Monoclinic Mg2YPO6 from first principles

Mg2YPO6 was built from Mg2InVO6 (Cc; itself made from MgSiO3 by substitution) by replacing In by Y, then replacing V by P.

VASP relaxed the cell in PBE, with PBE PAW potentials (O, Mg, P, Y_sv), a 520 eV cutoff, Gaussian smearing of 0.02 eV. That geometry also served for the hybrid PBE0 (VASP). A copy was also relaxed with the machine-learned potential MACE-MPA-0.

Computing times, on virtual CPUs of a shared server
Method | k-points | One run
PBE (VASP) | 3×3×4 | 3.5 min on 1 CPU
r2SCAN+rVV10 (VASP) | 3×3×4 | 6 min on 2 CPUs
PBE0 (VASP) | 2×2×2 | 2.9 min on 8 CPUs
MACE-MPA-0 | n/a | under 1 s on 1 CPU
One run is the wall time to compute the 20-atom cell from scratch, at fixed geometry with those k-points, plus any analysis of its bands, orbitals and charges, which differs between methods.

The formation energy's elemental references include orthorhombic P.

The crystal is monoclinic, Cc (No. 9), with a = 10.889 Å, b = 8.030 Å, c = 5.707 Å, β = 111.4°. Its sites are O 4a (0.3895, 0.052, 0.027), 4a (0.3284, 0.597, 0.294), 4a (0.1322, 0.273, 0.214), 4a (0.1635, 0.529, 0.448), 4a (0.0835, 0.108, 0.651), 4a (0.3663, 0.314, 0.392); Mg 4a (0.0072, 0.694, 0.297), 4a (0.0061, 0.088, 0.258); P 4a (0.2378, 0.429, 0.260); Y 4a (0.2854, 0.135, 0.659).

Property | Method and value
Band gap (eV) | PBE gives 3.65, PBE0 gives 6.05
Formation energy (eV/atom) | PBE gives −2.563
Volume per atom (Å³) | PBE gives 11.62, MACE-MPA-0 gives 11.78
Bulk modulus (GPa) | MACE-MPA-0 gives 104
Harmonic-mean electron mass (m_e) | PBE gives 0.450

In PBE the gap is nearly direct; the valence edge is mainly O p.

At 0 K, MACE-MPA-0 finds no imaginary vibration at the zone centre.